Relaxed structures: MoSeS

Biaxial strain was applied to MoSeS in the (100) plane. Positive strain is tensile. Indices refer to the conventional cell of the ordered crystal (C2/m). On the hexagonal axes of the simpler crystal in which S and Se aren't told apart, (100) is of the type {0001}. The atoms and the rest of the lattice relaxed, so that the only stress is the imposed one.

MoSeS (C2/m), relaxed in LDA (CP2K):
{"group": "C2/m", "cell": {"a": 25.481, "b": 3.196, "c": 5.524, "beta": 101.26}, "sites": [["Mo", "4i", 0.1246, 0.5, 0.9585], ["Mo", "4i", 0.1246, 0, 0.4596], ["S", "4i", 0.0643, 0.5, 0.2377], ["S", "4i", 0.1852, 0, 0.8473], ["Se", "4i", 0.0561, 0, 0.7315], ["Se", "4i", 0.1929, 0.5, 0.3534]]}

MoSeS (C2/m), -2% biaxial strain in the (100) plane, relaxed in r2SCAN+D3(BJ) (VASP):
{"group": "C2/m", "cell": {"a": 26.233, "b": 3.17, "c": 5.479, "beta": 100.95}, "sites": [["Mo", "4i", 0.1246, 0.5, 0.9584], ["Mo", "4i", 0.1247, 0, 0.4592], ["S", "4i", 0.0653, 0.5, 0.2378], ["S", "4i", 0.1842, 0, 0.8465], ["Se", "4i", 0.0575, 0, 0.7318], ["Se", "4i", 0.1916, 0.5, 0.3526]]}

MoSeS (C2/m), -2% biaxial strain in the (100) plane, relaxed in LDA (CP2K):
{"group": "C2/m", "cell": {"a": 25.716, "b": 3.132, "c": 5.413, "beta": 100.95}, "sites": [["Mo", "4i", 0.1246, 0, 0.4593], ["Mo", "4i", 0.1246, 0.5, 0.9582], ["S", "4i", 0.064, 0.5, 0.2371], ["S", "4i", 0.1855, 0, 0.8474], ["Se", "4i", 0.0559, 0, 0.7309], ["Se", "4i", 0.1931, 0.5, 0.3533]]}

MoSeS (C2/m), -1% biaxial strain in the (100) plane, relaxed in r2SCAN+D3(BJ) (VASP):
{"group": "C2/m", "cell": {"a": 26.133, "b": 3.202, "c": 5.535, "beta": 101.11}, "sites": [["Mo", "4i", 0.1246, 0.5, 0.9586], ["Mo", "4i", 0.1247, 0, 0.4593], ["S", "4i", 0.0655, 0.5, 0.2381], ["S", "4i", 0.184, 0, 0.8465], ["Se", "4i", 0.0577, 0, 0.7321], ["Se", "4i", 0.1915, 0.5, 0.3527]]}

MoSeS (C2/m), -1% biaxial strain in the (100) plane, relaxed in LDA (CP2K):
{"group": "C2/m", "cell": {"a": 25.594, "b": 3.164, "c": 5.468, "beta": 101.11}, "sites": [["Mo", "4i", 0.1246, 0.5, 0.9585], ["Mo", "4i", 0.1246, 0, 0.4596], ["S", "4i", 0.0642, 0.5, 0.2375], ["S", "4i", 0.1854, 0, 0.8475], ["Se", "4i", 0.056, 0, 0.7313], ["Se", "4i", 0.193, 0.5, 0.3535]]}

MoSeS (C2/m), +1% biaxial strain in the (100) plane, relaxed in r2SCAN+D3(BJ) (VASP):
{"group": "C2/m", "cell": {"a": 25.936, "b": 3.267, "c": 5.647, "beta": 101.43}, "sites": [["Mo", "4i", 0.1246, 0.5, 0.9585], ["Mo", "4i", 0.1247, 0, 0.4592], ["S", "4i", 0.0658, 0.5, 0.2381], ["S", "4i", 0.1837, 0, 0.846], ["Se", "4i", 0.058, 0, 0.7323], ["Se", "4i", 0.1912, 0.5, 0.3526]]}

MoSeS (C2/m), +1% biaxial strain in the (100) plane, relaxed in LDA (CP2K):
{"group": "C2/m", "cell": {"a": 25.372, "b": 3.228, "c": 5.579, "beta": 101.42}, "sites": [["Mo", "4i", 0.1246, 0.5, 0.9586], ["Mo", "4i", 0.1247, 0, 0.4596], ["S", "4i", 0.0645, 0.5, 0.238], ["S", "4i", 0.185, 0, 0.8471], ["Se", "4i", 0.0563, 0, 0.7318], ["Se", "4i", 0.1928, 0.5, 0.3534]]}

MoSeS (C2/m), +2% biaxial strain in the (100) plane, relaxed in r2SCAN+D3(BJ) (VASP):
{"group": "C2/m", "cell": {"a": 25.852, "b": 3.299, "c": 5.703, "beta": 101.58}, "sites": [["Mo", "4i", 0.1246, 0.5, 0.9587], ["Mo", "4i", 0.1247, 0, 0.4594], ["S", "4i", 0.066, 0.5, 0.2384], ["S", "4i", 0.1835, 0, 0.8459], ["Se", "4i", 0.0581, 0, 0.7327], ["Se", "4i", 0.1911, 0.5, 0.3527]]}

MoSeS (C2/m), +2% biaxial strain in the (100) plane, relaxed in LDA (CP2K):
{"group": "C2/m", "cell": {"a": 25.267, "b": 3.26, "c": 5.634, "beta": 101.57}, "sites": [["Mo", "4i", 0.1247, 0.5, 0.9587], ["Mo", "4i", 0.1247, 0, 0.4597], ["S", "4i", 0.0647, 0.5, 0.2381], ["S", "4i", 0.1849, 0, 0.8469], ["Se", "4i", 0.0564, 0, 0.732], ["Se", "4i", 0.1927, 0.5, 0.3534]]}

MoSeS (C2/m), +2% biaxial strain in the (100) plane, other dimensions held, relaxed in r2SCAN+D3(BJ) (VASP):
{"group": "C2/m", "cell": {"a": 26.057, "b": 3.299, "c": 5.703, "beta": 101.49}, "sites": [["Mo", "4i", 0.1246, 0.5, 0.9584], ["Mo", "4i", 0.1247, 0, 0.4591], ["S", "4i", 0.0664, 0.5, 0.2387], ["S", "4i", 0.183, 0, 0.8452], ["Se", "4i", 0.0586, 0, 0.7328], ["Se", "4i", 0.1906, 0.5, 0.352]]}

MoSeS (C2/m), +2% biaxial strain in the (100) plane, other dimensions held, relaxed in LDA (CP2K):
{"group": "C2/m", "cell": {"a": 25.501, "b": 3.26, "c": 5.634, "beta": 101.49}, "sites": [["Mo", "4i", 0.1246, 0.5, 0.9587], ["Mo", "4i", 0.1246, 0, 0.4596], ["S", "4i", 0.0652, 0.5, 0.2386], ["S", "4i", 0.1843, 0, 0.8464], ["Se", "4i", 0.057, 0, 0.7323], ["Se", "4i", 0.1921, 0.5, 0.353]]}
